Crystal record: TbReMnGe2 (Imma)

The starting structure is that of LaRe2Si2 (Imma), with La replaced by Tb, the Re on one of its sites replaced by Mn, and Si replaced by Ge.

VASP relaxed the atoms and the lattice in PBE, with PBE PAW potentials (Mn_pv, Ge_d, Tb_3, Re), a 520 eV cutoff, Gaussian smearing of 0.1 eV and 7×6×1 k-points along the computed cell's own vectors. The spins are collinear and spin–orbit coupling is left out, so no moment has an orbital part. An atom's moment is the part within a sphere round it, so the atoms' moments needn't add up to the cell's. In a test, a search of spin orders like the one below ended with antiparallel spins for three in four known antiferromagnets, and with parallel ones for seven in eight ferromagnets.

Computing times, on virtual CPUs of a shared server
Method | k-points | Work | Runs | Total CPU time
PBE (VASP) | 7×6×1 | 1 cell of 20 atoms, relaxed | 10 | 15 h
A total includes any relaxation, mostly from another method's geometry, and further runs for band edges, spin states, other properties or references, whose cells and meshes can differ.

The 4f electrons of Tb are frozen in the core, as in Tb³⁺, so no computed moment includes theirs. By Hund's rules the free ion has 9 μB, from spin and orbit together, and a crystal's field can lower that. The PBE formation energy is against the pure elements, each relaxed by the same method, and has no fitted corrections. In a test on known compounds, such values lay typically 0.05 eV per atom from measured enthalpies, and over 0.18 in one case of ten. It doesn't show whether the crystal is stable against other compounds.

The crystal is orthorhombic (Imma). Its 20-atom cell in fractional coordinates:
a, b, c = 3.989, 4.154, 21.337 Å; α, β, γ = 90°, 90°, 90°
Mn 0.25 0.5 0.9672
Mn 0.25 0 0.5328
Mn 0.75 0 0.4672
Mn 0.75 0.5 0.0328
Ge 0.75 0.5 0.78
Ge 0.75 0 0.72
Ge 0.75 0 0.6016
Ge 0.75 0.5 0.8984
Ge 0.25 0 0.28
Ge 0.25 0.5 0.22
Ge 0.25 0.5 0.1016
Ge 0.25 0 0.3984
Tb 0.25 0.5 0.6589
Tb 0.25 0 0.8411
Tb 0.75 0 0.1589
Tb 0.75 0.5 0.3411
Re 0.75 0.5 0.5348
Re 0.75 0 0.9652
Re 0.25 0 0.0348
Re 0.25 0.5 0.4652

Spin moments in μB, without the 4f electrons of Tb, in the same order of atoms:
PBE: 0.40 −0.40 −0.40 0.40 0.00 0.00 0.01 −0.01 0.00 0.00 −0.01 0.01 0.02 −0.02 −0.02 0.02 0.05 −0.05 −0.05 0.05

Property | Method and value
Net spin moment of the 20-atom cell, without the 4f electrons of Tb | PBE gives 0.00 μB
Formation energy | PBE gives −0.387 eV/atom
Volume | PBE gives 17.68 Å³ per atom

In PBE the state given has antiparallel spins that cancel, and no gap or one of under 0.1 eV. Its spins started with sizes of 4 μB on Mn. The cell was doubled to hold this order. The crystal was first relaxed from a start with parallel spins, and two other patterns of signs were then tried at that geometry. The lower lay 2 meV per atom of Mn below the first state, so it was relaxed in its turn and is the one given. The first had parallel spins, with a net moment of 0.30 μB for this cell. So small a difference leaves the true order open. The relaxation kept the symmetry of the atoms and their starting spins. Any distortions of under 0.02 Å were then averaged out.